Relaxed structures: Al5PAs4

Films of Al5PAs4 with (100) faces were cut to different thicknesses. Each has the bulk's composition, and bare surfaces. Indices refer to the conventional cell of the ordered crystal (Imm2). On the cubic axes of the simpler crystal in which P and As aren't told apart, (100) is of the type {110}. The in-plane lattice was held at the bulk's, and all atoms relaxed.

The (100) surface of Al5PAs4 (Imm2), 4.0 Å film, relaxed in PBEsol (GPAW):
20
Lattice="5.6366 0 0 0 19.9501 0 0 0 14.9962" pbc="T T F"
As 1.648 7.964 6.19
As 1.648 11.986 6.19
As 1.647 3.95 6.264
As 1.647 16 6.264
P 1.647 0 6.477
Al 2.58 5.976 7.248
Al 2.602 9.975 7.177
Al 2.58 13.974 7.248
Al 2.57 1.965 7.337
Al 2.57 17.985 7.337
Al 5.398 3.999 7.748
Al 5.389 8.01 7.66
Al 5.389 11.94 7.66
Al 5.398 15.951 7.748
Al 5.42 0 7.82
P 4.465 9.975 8.519
As 4.465 6.025 8.732
As 4.465 13.925 8.732
As 4.466 2.011 8.806
As 4.466 17.939 8.806

The (100) surface of Al5PAs4 (Imm2), 6.0 Å film, relaxed in PBEsol (GPAW):
30
Lattice="5.6366 0 0 0 19.9501 0 0 0 16.9925" pbc="T T F"
As 1.376 3.963 6.247
As 1.376 15.988 6.247
As 1.391 8.003 6.269
As 1.391 11.947 6.269
P 1.417 0 6.373
Al 2.579 1.952 6.899
Al 2.581 5.975 6.894
Al 2.65 9.975 6.926
Al 2.581 13.975 6.894
Al 2.579 17.998 6.899
Al 0.311 0 8.496
As 4.446 1.983 8.496
Al 0.275 3.99 8.496
As 4.445 6.005 8.496
Al 0.246 8.044 8.496
P 4.436 9.975 8.496
Al 0.246 11.906 8.496
As 4.445 13.945 8.496
Al 0.275 15.96 8.496
As 4.446 17.967 8.496
Al 2.579 1.952 10.094
Al 2.581 5.975 10.098
Al 2.65 9.975 10.066
Al 2.581 13.975 10.098
Al 2.579 17.998 10.094
P 1.417 0 10.619
As 1.376 3.963 10.745
As 1.391 8.003 10.723
As 1.391 11.947 10.723
As 1.376 15.988 10.745

The (100) surface of Al5PAs4 (Imm2), 8.0 Å film, relaxed in PBEsol (GPAW):
40
Lattice="5.6366 0 0 0 19.9501 0 0 0 18.9887" pbc="T T F"
As 1.379 3.951 6.23
As 1.397 8.002 6.229
As 1.397 11.949 6.229
As 1.379 15.999 6.23
P 1.409 0 6.399
Al 2.517 1.951 7.032
Al 2.5 5.972 7.005
Al 2.573 9.975 7.036
Al 2.5 13.978 7.005
Al 2.517 17.999 7.032
Al 0.137 8.035 8.341
Al 0.137 11.915 8.341
Al 0.219 0 8.43
Al 0.162 3.987 8.368
Al 0.162 15.963 8.368
As 4.376 6.002 8.544
P 4.379 9.975 8.537
As 4.376 13.948 8.544
As 4.379 1.977 8.584
As 4.379 17.973 8.584
As 1.558 3.973 10.445
As 1.56 7.998 10.404
As 1.56 11.952 10.404
As 1.558 15.977 10.445
P 1.56 0 10.451
Al 2.955 1.94 10.648
Al 2.981 5.988 10.621
Al 3.037 9.975 10.559
Al 2.981 13.962 10.621
Al 2.955 18.011 10.648
Al 5.391 0 11.953
Al 5.319 4.003 11.984
Al 5.335 8.024 11.956
Al 5.335 11.927 11.956
Al 5.319 15.947 11.984
P 4.227 9.975 12.589
As 4.216 1.974 12.76
As 4.198 6.024 12.759
As 4.198 13.926 12.759
As 4.216 17.977 12.76
